TiPtCo2 (P21/m)

This crystal was derived from TiPtCu2 (P21/m) by replacing Cu by Co.

r2SCAN: meta-GGA DFT, gave the structure
PBEsol: plane-wave DFT, relaxed for itself
PET-OMat-S: machine-learned potential, relaxed for itself

Computing times, on virtual CPUs of a shared AMD EPYC server
Method | k-points | One run
r2SCAN | 9×9×8 | 2.4 min on 2 CPUs
PBEsol | 9×9×8 | 91 s on 2 CPUs
r2SCAN (second run) | 9×9×8 | 80 s on 2 CPUs
PET-OMat-S | n/a | 1.2 s on 1 CPU
One run is the wall time to compute the 8-atom cell from scratch, at fixed geometry with those k-points, plus any analysis of its bands, orbitals and charges, which differs between methods.

r2SCAN tends to overstate a metal's moments. Bulk TiPtCo2 was computed with parallel spins. At its relaxed geometry under PBEsol, the lower of two antiparallel starts ends about 20 meV per magnetic atom higher, and no other order was tried. That test may not hold for r2SCAN, which finds much larger moments.

Property | Method and value
Formation energy (eV/atom) | r2SCAN gives −0.452, PBEsol gives −0.458, PET-OMat-S gives −0.460
Spin moment per atom (μB) | r2SCAN gives 0.68, PBEsol gives 0.45
Volume per atom (Å³) | r2SCAN gives 13.12, PBEsol gives 12.55, PET-OMat-S gives 13.06
Bulk modulus (GPa) | PET-OMat-S gives 181

It has no band gap in r2SCAN, and the states at the Fermi level are mainly Co d and Ti d. The hybrid HSE12s in a DFT program has no result, as its electronic state failed the program's own checks. The hybrid HSE06 in a DFT program has no result, as its electronic state failed the program's own checks.

At 0 K, PET-OMat-S finds no imaginary vibration in a supercell of 64 atoms.

{"space_group": "P21/m (No. 11)", "abc_angstrom": [4.716, 4.274, 5.219], "angles": [90, 94, 90], "sites": [["Ti", "2e", 0.1387, 0.25, 0.7296], ["Co", "2e", 0.1816, 0.25, 0.2601], ["Co", "2e", 0.6414, 0.25, 0.4783], ["Pt", "2e", 0.3238, 0.75, 0.0164]]}